Computed properties of Ti4AuCu (P4/mmm)

Ti4AuCu was modelled from Ti4NiCu (P4/mmm) by replacing Ni by Au.

Method
We optimised the atoms and lattice with plane-wave r2SCAN in our DFT code, keeping the symmetry. For comparison we relaxed it with PBEsol (our DFT code).

Computing times, on virtual CPUs of a shared AMD EPYC server
Method | k-points | One run
r2SCAN (our DFT code) | 12×12×4 | 52 s on 1 CPU
PBEsol (our DFT code) | 12×12×4 | 35 s on 1 CPU
OFR2 (VASP) | 12×12×4 | not given
LAK (VASP) | 12×12×4 | not given
HSE06 (our DFT code) | 10×10×3 | 40 s on 4 CPUs
HISS (our DFT code) | 10×10×3 | 34 s on 4 CPUs
One run is the wall time to compute the 6-atom cell from scratch, at fixed geometry with those k-points, plus any analysis of its bands, orbitals and charges, which differs between methods.

The plasma energy is the unscreened one, from the bands' slopes on the Fermi surface, which was sampled on a fine grid of its own, and not on the k-mesh. It is not the plasmon's energy, which is shifted by transitions between bands. Among metals that have been measured, Drude fits to optical data mostly come within 10% of such values for simple and noble metals. They are up to about 40% lower for transition metals and their compounds, and lower still for strongly correlated ones. The mean over directions is a root mean square. Spin-orbit coupling can matter with Au: in tests on metals with 5d elements, it lowered the plasma energy by 5% typically and 17% at most. The product ρλ of resistivity and mean free path follows from the Fermi surface alone, which was sampled on a fine grid of its own, and not on the k-mesh. It assumes one mean free path λ for all electrons, and gives neither ρ nor λ by itself. The smaller it is, the less resistivity a thin film's or wire's surfaces add. As a guide to real films it is rough: among metals that have been measured, fits to resistivity against thickness match it for some, and are larger for most, at times tenfold. The mean over directions is a harmonic one, and can be far from the value in any one direction: here the values in the basal plane and along c differ by a factor of up to 2.0. Spin-orbit coupling can matter with Au: in tests on W and Pt, it raised ρλ by 10 to 25%.

Properties
Property | Method and value
Formation energy (eV/atom) | r2SCAN gives −0.254, PBEsol gives −0.248
Volume per atom (Å³) | r2SCAN gives 16.09, PBEsol gives 15.69
Drude plasma energy (mean over directions), in eV | r2SCAN gives 3.15, PBEsol gives 3.22
Resistivity times mean free path, ρλ (mean over directions), in 10⁻¹⁶ Ω m² | r2SCAN gives 19.8, PBEsol gives 16.9

It has no band gap in r2SCAN, and the states at the Fermi level are mainly Ti d. It has none in HSE06 or HISS either.

Stability
At 0 K, PBEsol finds an imaginary vibration in a supercell of 192 atoms, which may only come from too few k-points, though PBEsol in the program VASP finds no imaginary vibration at the zone centre.

Structure
The crystal is tetragonal (P4/mmm). Its primitive cell in JSON:
{"lattice_angstrom": [[2.9643, 0.0, 0.0], [0.0, 2.9643, 0.0], [0.0, 0.0, 10.9836]], "species": ["Ti", "Ti", "Ti", "Ti", "Au", "Cu"], "fractional": [[0.0, 0.0, 0.3467], [0.0, 0.0, 0.6533], [0.5, 0.5, 0.1767], [0.5, 0.5, 0.8233], [0.0, 0.0, 0.0], [0.5, 0.5, 0.5]]}